Trigonal LuScCu2Si2 from first principles

This crystal was modelled from LuCuSi (P63/mmc) by making a 1 + 1 superlattice of Lu and Sc (0001) planes.

VASP relaxed the cell in r2SCAN, with PBE PAW potentials (Si, Sc_sv, Cu, Lu), a 500 eV cutoff, Gaussian smearing of 0.1 eV. That geometry also served for optB88-vdW (VASP). A copy was also relaxed with PBEsol (GPAW) and the machine-learned potential SevenNet-0.

Computing times, on virtual CPUs of a shared Intel Xeon server
Method | k-points | One run
r2SCAN (VASP) | 10×10×5 | not given
r2SCAN (GPAW) | 10×10×5 | 3.1 min on 8 CPUs
PBEsol (GPAW) | 10×10×5 | 2.6 min on 2 CPUs
optB88-vdW (VASP) | 10×10×5 | not given
rSCAN (VASP) | 10×10×5 | not given
rMS-RPBEl (VASP) | 10×10×5 | not given
SevenNet-0 | n/a | under 1 s on 1 CPU
One run is the wall time to compute the 6-atom cell from scratch, at fixed geometry with those k-points, plus any analysis of its bands, orbitals and charges, which differs between methods.

A machine-learned potential finds that this structure, once disturbed, distorts and gains at least 16 meV per atom. The density of states is a broadened average over interpolated bands, and can be 20% or more from the value at the Fermi level itself.

The crystal is trigonal (P-3m1). Its primitive cell in POSCAR format:
LuScCu2Si2
1.0
4.0549 0 0
-2.0275 3.5117 0
0 0 7.0211
Si Cu Sc Lu
2 2 1 1
Direct
0.3333 0.6667 0.7597
0.6667 0.3333 0.2403
0.3333 0.6667 0.2322
0.6667 0.3333 0.7678
0 0 0
0 0 0.5

At 0 K, SevenNet-0 finds a vibration that is very soft or unstable.

Formation energy (eV/atom): r2SCAN gives −0.676, PBEsol gives −0.677, SevenNet-0 gives −0.664
Volume per atom (Å³): r2SCAN gives 16.66, PBEsol gives 16.18, SevenNet-0 gives 16.67
Bulk modulus (GPa): SevenNet-0 gives 93
Density of states within 0.4 eV of E_F (states/eV per atom): r2SCAN gives 0.38, PBEsol gives 0.44, optB88-vdW gives 0.43

It has no band gap in r2SCAN.